HfZr2S5Se (P3m1)

The starting structure is that of ZrS2 (P-3m1), with 1/3 of the Zr replaced by Hf and 1/6 of the S replaced by Se in one ordered arrangement.

Method
The geometry is from PBE+D3(BJ) (VASP, 450 eV cutoff) under symmetry constraints. Single-point runs followed with the hybrid HSE06@PBE (GPAW). Values from the machine-learned potential PET-OMat-S+D3(BJ) follow a separate relaxation.

Computing times, on virtual CPUs of a shared server
Method | k-points | One run
PBE+D3(BJ) (VASP) | 8×8×2 | not given
HSE06@PBE (GPAW) | 4×4×1 | 2.1 min on 2 CPUs
PET-OMat-S+D3(BJ) | n/a | under 1 s on 1 CPU
One run is the wall time to compute the 9-atom cell from scratch, at fixed geometry with those k-points, plus any analysis of its bands, orbitals and charges, which differs between methods.

The formation energy's elemental references include the S8 molecule.

Structure
data_HfZr2S5Se
_symmetry_space_group_name_H-M 'P3m1'
_symmetry_Int_Tables_number 156
_cell_length_a 3.64
_cell_length_b 3.64
_cell_length_c 17.364
_cell_angle_alpha 90
_cell_angle_beta 90
_cell_angle_gamma 120
loop_
_atom_site_label
_atom_site_fract_x
_atom_site_fract_y
_atom_site_fract_z
S1 0 0 0.7525
S2 0.6667 0.3333 0.9153
S3 0.6667 0.3333 0.5871
S4 0 0 0.0832
S5 0.6667 0.3333 0.2441
Se1 0 0 0.4223
Zr1 0.3333 0.6667 0.9992
Zr2 0.3333 0.6667 0.3264
Hf1 0.3333 0.6667 0.6699

Properties
Band gap (eV): PBE+D3(BJ) gives 0.33, HSE06@PBE gives 1.19
Formation energy (eV/atom): PBE+D3(BJ) gives −1.618, PET-OMat-S+D3(BJ) gives −1.627
Volume per atom (Å³): PBE+D3(BJ) gives 22.14, PET-OMat-S+D3(BJ) gives 22.16
Bulk modulus (GPa): PBE+D3(BJ) gives 39, PET-OMat-S+D3(BJ) gives 41

In PBE+D3(BJ) the gap is indirect; the valence edge is mainly Se p and S p; the conduction edge is mainly Zr d.

Stability
At 0 K, PBE+D3(BJ) finds no imaginary vibration at the zone centre.